Relaxed structures: RhGa

Films of RhGa with (110) faces were cut to different thicknesses. Each has the bulk's composition, and bare surfaces. The in-plane lattice was held at the bulk's, and all atoms relaxed.

The (110) surface of RhGa (Pm-3m), 4.2 Å film, relaxed in r2SCAN (VASP):
4
Lattice="3.0053 0 0 0 4.2501 0 0 0 15.118" pbc="T T F"
Ga 1.503 0 6.435
Rh 0 2.125 6.573
Rh 0 0 8.545
Ga 1.503 2.125 8.683

The (110) surface of RhGa (Pm-3m), 4.2 Å film, relaxed in PBEsol (VASP):
4
Lattice="2.9954 0 0 0 4.2361 0 0 0 15.118" pbc="T T F"
Ga 1.498 0 6.422
Rh 0 2.118 6.589
Rh 0 0 8.529
Ga 1.498 2.118 8.696

The (110) surface of RhGa (Pm-3m), 6.4 Å film, relaxed in r2SCAN (VASP):
6
Lattice="3.0053 0 0 0 4.2501 0 0 0 17.2359" pbc="T T F"
Ga 1.503 0 6.403
Rh 0 2.125 6.606
Rh 0 0 8.618
Ga 1.503 2.125 8.618
Rh 0 2.125 10.63
Ga 1.503 0 10.833

The (110) surface of RhGa (Pm-3m), 6.4 Å film, relaxed in PBEsol (VASP):
6
Lattice="2.9954 0 0 0 4.2361 0 0 0 17.2359" pbc="T T F"
Ga 1.498 0 6.401
Rh 0 2.118 6.614
Rh 0 0 8.618
Ga 1.498 2.118 8.618
Rh 0 2.118 10.622
Ga 1.498 0 10.835

The (110) surface of RhGa (Pm-3m), 8.5 Å film, relaxed in r2SCAN (VASP):
8
Lattice="3.0053 0 0 0 4.2501 0 0 0 19.3539" pbc="T T F"
Ga 1.503 0 6.363
Rh 0 2.125 6.598
Ga 1.503 2.125 8.602
Rh 0 0 8.666
Rh 0 2.125 10.688
Ga 1.503 0 10.752
Rh 0 0 12.756
Ga 1.503 2.125 12.991

The (110) surface of RhGa (Pm-3m), 8.5 Å film, relaxed in PBEsol (VASP):
8
Lattice="2.9954 0 0 0 4.2361 0 0 0 19.3539" pbc="T T F"
Ga 1.498 0 6.364
Rh 0 2.118 6.611
Ga 1.498 2.118 8.611
Rh 0 0 8.665
Ga 1.498 0 10.743
Rh 0 2.118 10.689
Rh 0 0 12.743
Ga 1.498 2.118 12.99

The (110) surface of RhGa (Pm-3m), 10.6 Å film, relaxed in r2SCAN (VASP):
10
Lattice="3.0053 0 0 0 4.2501 0 0 0 21.4719" pbc="T T F"
Ga 1.503 0 6.334
Rh 0 2.125 6.608
Ga 1.503 2.125 8.603
Rh 0 0 8.671
Ga 1.503 0 10.736
Rh 0 2.125 10.736
Rh 0 0 12.801
Ga 1.503 2.125 12.869
Rh 0 2.125 14.864
Ga 1.503 0 15.137

The (110) surface of RhGa (Pm-3m), 10.6 Å film, relaxed in PBEsol (VASP):
10
Lattice="2.9954 0 0 0 4.2361 0 0 0 21.4719" pbc="T T F"
Ga 1.498 0 6.347
Rh 0 2.118 6.624
Ga 1.498 2.118 8.612
Rh 0 0 8.676
Ga 1.498 0 10.736
Rh 0 2.118 10.736
Rh 0 0 12.796
Ga 1.498 2.118 12.86
Rh 0 2.118 14.848
Ga 1.498 0 15.125
